Relaxed structures: LaCuGa3

In LaCuGa3, one Cu atom in 5 was replaced by Co or Ag. All runs used one cell of 25 atoms, in which the atoms and the lattice relaxed.

LaCuGa3 (I4mm), relaxed in PBEsol:
{"group": "I4mm", "cell": {"a": 4.249, "c": 10.287}, "sites": [["Cu", "2a", 0, 0, 0.4937], ["Ga", "2a", 0, 0, 0.2623], ["Ga", "4b", 0, 0.5, 0.108], ["La", "2a", 0, 0, 0.8571]]}

Co substituting for Cu in LaCuGa3 (I4mm), 1 in 5, relaxed in PBEsol:
{"group": "I4", "cell": {"a": 9.491, "c": 10.29}, "sites": [["Co", "2a", 0, 0, 0.297], ["Cu", "8c", 0.0992, 0.299, 0.793], ["Ga", "2a", 0, 0, 0.0719], ["Ga", "4b", 0, 0.5, 0.407], ["Ga", "8c", 0.0981, 0.8037, 0.4049], ["Ga", "8c", 0.0994, 0.8033, 0.9091], ["Ga", "8c", 0.1006, 0.3019, 0.5607], ["La", "2a", 0, 0, 0.653], ["La", "8c", 0.1008, 0.299, 0.1597]]}

Ag substituting for Cu in LaCuGa3 (I4mm), 1 in 5, relaxed in PBEsol:
{"group": "I4", "cell": {"a": 9.548, "c": 10.359}, "sites": [["Ag", "2a", 0, 0, 0.2958], ["Cu", "8c", 0.0966, 0.2999, 0.7923], ["Ga", "2a", 0, 0, 0.053], ["Ga", "4b", 0, 0.5, 0.4078], ["Ga", "8c", 0.1006, 0.3017, 0.5629], ["Ga", "8c", 0.102, 0.7996, 0.9058], ["Ga", "8c", 0.1048, 0.7902, 0.4136], ["La", "2a", 0, 0, 0.6539], ["La", "8c", 0.1, 0.3005, 0.1572]]}
